Relaxed structures: ZnV2O4

Hydrostatic pressure was applied to ZnV2O4. The atoms and the lattice relaxed at each pressure.

ZnV2O4 (I41/amd), at 2 GPa, spin-polarized, relaxed in PBEsol (VASP):
{"group": "I4_1/amd", "origin": 2, "cell": {"a": 5.829, "c": 8.364}, "sites": [["O", "16h", 0, 0.0183, 0.2597], ["V", "8d", 0, 0, 0.5], ["Zn", "4a", 0, 0.25, 0.875]]}

ZnV2O4 (I41/amd), at 4 GPa, spin-polarized, relaxed in PBEsol (VASP):
{"group": "I4_1/amd", "origin": 2, "cell": {"a": 5.812, "c": 8.334}, "sites": [["O", "16h", 0, 0.018, 0.2595], ["V", "8d", 0, 0, 0.5], ["Zn", "4a", 0, 0.25, 0.875]]}

ZnV2O4 (started in I41/amd), at 6 GPa, spin-polarized, relaxed in PBEsol (VASP):
{"group": "Imma", "cell": {"a": 5.795, "b": 5.796, "c": 8.305}, "sites": [["O", "8h", 0, 0.0178, 0.2407], ["O", "8i", 0.2323, 0.25, 0.0093], ["V", "4a", 0, 0, 0], ["V", "4c", 0.25, 0.25, 0.25], ["Zn", "4e", 0, 0.25, 0.625]]}
